Relaxed structures: MnCo2Si

The amount of In in MnCo2Si was varied, by putting it in place of one Co atom in cells of 32, 16 and 8 atoms. In each cell the atoms and the lattice relaxed.

In substituting for Co in MnCo2Si (Fm-3m), 6.25% In, spin-polarized, relaxed in PBEsol:
{"group": "F-43m", "cell": {"a": 11.254}, "sites": [["Co", "4b", 0, 0, 0.5], ["Co", "4c", 0.25, 0.25, 0.25], ["Co", "4d", 0.25, 0.25, 0.75], ["Co", "24f", 0, 0, 0.2499], ["Co", "24g", 0.0006, 0.25, 0.75], ["In", "4a", 0, 0, 0], ["Mn", "16e", 0.1236, 0.1236, 0.6236], ["Mn", "16e", 0.1298, 0.1298, 0.1298], ["Si", "16e", 0.1238, 0.1238, 0.3762], ["Si", "16e", 0.1336, 0.1336, 0.8664]]}

In substituting for Co in MnCo2Si (Fm-3m), 6.25% In, spin-polarized, relaxed in r2SCAN:
{"group": "F-43m", "cell": {"a": 11.359}, "sites": [["Co", "4b", 0, 0, 0.5], ["Co", "4c", 0.25, 0.25, 0.25], ["Co", "4d", 0.25, 0.25, 0.75], ["Co", "24f", 0, 0, 0.2474], ["Co", "24g", 0.0012, 0.25, 0.75], ["In", "4a", 0, 0, 0], ["Mn", "16e", 0.1233, 0.1233, 0.6233], ["Mn", "16e", 0.132, 0.132, 0.132], ["Si", "16e", 0.1236, 0.1236, 0.3764], ["Si", "16e", 0.1354, 0.1354, 0.8646]]}

In substituting for Co in MnCo2Si (Fm-3m), 6.25% In, spin-polarized, relaxed in HSE06:
{"group": "F-43m", "cell": {"a": 11.402}, "sites": [["Co", "4b", 0, 0, 0.5], ["Co", "4c", 0.25, 0.25, 0.25], ["Co", "4d", 0.25, 0.25, 0.75], ["Co", "24f", 0, 0, 0.2468], ["Co", "24g", 0.0018, 0.25, 0.75], ["In", "4a", 0, 0, 0], ["Mn", "16e", 0.1229, 0.1229, 0.6229], ["Mn", "16e", 0.1323, 0.1323, 0.1323], ["Si", "16e", 0.1233, 0.1233, 0.3767], ["Si", "16e", 0.1363, 0.1363, 0.8637]]}

In substituting for Co in MnCo2Si (Fm-3m), 12.5% In, spin-polarized, relaxed in PBEsol:
{"group": "P-43m", "cell": {"a": 5.694}, "sites": [["Co", "1a", 0, 0, 0], ["Co", "3c", 0, 0.5, 0.5], ["Co", "3d", 0, 0, 0.5], ["In", "1b", 0.5, 0.5, 0.5], ["Mn", "4e", 0.2429, 0.2429, 0.7571], ["Si", "4e", 0.2341, 0.2341, 0.2341]]}

In substituting for Co in MnCo2Si (Fm-3m), 12.5% In, spin-polarized, relaxed in r2SCAN:
{"group": "P-43m", "cell": {"a": 5.741}, "sites": [["Co", "1a", 0, 0, 0], ["Co", "3c", 0, 0.5, 0.5], ["Co", "3d", 0, 0, 0.5], ["In", "1b", 0.5, 0.5, 0.5], ["Mn", "4e", 0.2416, 0.2416, 0.7584], ["Si", "4e", 0.2331, 0.2331, 0.2331]]}

In substituting for Co in MnCo2Si (Fm-3m), 12.5% In, spin-polarized, relaxed in HSE06:
{"group": "P-43m", "cell": {"a": 5.818}, "sites": [["Co", "1a", 0, 0, 0], ["Co", "3c", 0, 0.5, 0.5], ["Co", "3d", 0, 0, 0.5], ["In", "1b", 0.5, 0.5, 0.5], ["Mn", "4e", 0.2381, 0.2381, 0.7619], ["Si", "4e", 0.2299, 0.2299, 0.2299]]}

In substituting for Co in MnCo2Si (Fm-3m), 25% In, spin-polarized, relaxed in PBEsol:
8
Lattice="0 -2.6297 -2.6297 0 -2.4904 2.4904 -7.7835 0 0" pbc="T T T"
In -5.945 -1.329 -1.329
Co -2.049 -1.329 -1.329
Mn -3.673 -2.574 -0.084
Si -0.617 -2.574 -0.084
Si -3.526 -0.014 -0.014
Mn -0.214 -0.014 -0.014
Co -5.12 -1.26 1.231
Co -2.017 -1.26 1.231

In substituting for Co in MnCo2Si (Fm-3m), 25% In, spin-polarized, relaxed in r2SCAN (doubtful):
8
Lattice="0 -2.6844 -2.6844 0 -2.5838 2.5838 -7.8156 0 0" pbc="T T T"
In -5.91 -1.357 -1.357
Co -2.04 -1.357 -1.357
Mn -3.662 -2.649 -0.065
Si -0.744 -2.649 -0.065
Si -3.479 -0.015 -0.014
Mn -0.262 -0.015 -0.014
Co -5.124 -1.307 1.278
Co -2.034 -1.307 1.278
